Tetragonal Ti2CuRuNi2Al2 from first principles

Ti2CuRuNi2Al2 was modelled from TiRuNiAl (P4mm; itself made from NiAl by substitution) by making a 1 + 1 superlattice of Ru and Cu (001) planes.

How was it computed?
PBE: plane-wave DFT (VASP), gave the structure
PET-OMat-S: machine-learned potential, relaxed for itself
r2SCAN: meta-GGA DFT (GPAW), at the PBE geometry

Computing times, on virtual CPUs of a shared server
Method | k-points | One run
PBE (VASP) | 12×12×3 | not given
r2SCAN (GPAW) | 12×12×3 | 9.1 min on 8 CPUs
PET-OMat-S | n/a | under 1 s on 1 CPU
One run is the wall time to compute the 8-atom cell from scratch, at fixed geometry with those k-points, plus any analysis of its bands, orbitals and charges, which differs between methods.

The density of states is a broadened average over interpolated bands, and can be 20% or more from the value at the Fermi level itself. The spins were started parallel, and another order may lie lower.

What does the calculation predict?
Property | PBE | PET-OMat-S | r2SCAN
Formation energy (eV/atom) | −0.504 | −0.501 | n/a
Spin moment per atom (μB) | 0.05 | n/a | 0.07
Volume per atom (Å³) | 13.56 | 13.50 | n/a
Bulk modulus (GPa) | n/a | 156 | n/a
Density of states within 0.4 eV of E_F (states/eV per atom) | 0.63 | n/a | 0.54

It has no band gap in PBE, and the states at the Fermi level are mainly Ti d and Ni d.

What is known of its stability?
At 0 K, PET-OMat-S finds no imaginary vibration in a supercell of 32 atoms.

Where are the atoms?
The crystal is tetragonal (P4mm). Its primitive cell in POSCAR format:
Ti2CuRuNi2Al2
1.0
3.01 0 0
0 3.01 0
0 0 11.9773
Al Ti Ni Cu Ru
2 2 2 1 1
Direct
0.5 0.5 0.3758
0.5 0.5 0.8684
0.5 0.5 0.1315
0.5 0.5 0.6249
0 0 0.257
0 0 0.7493
0 0 0.9898
0 0 0.5033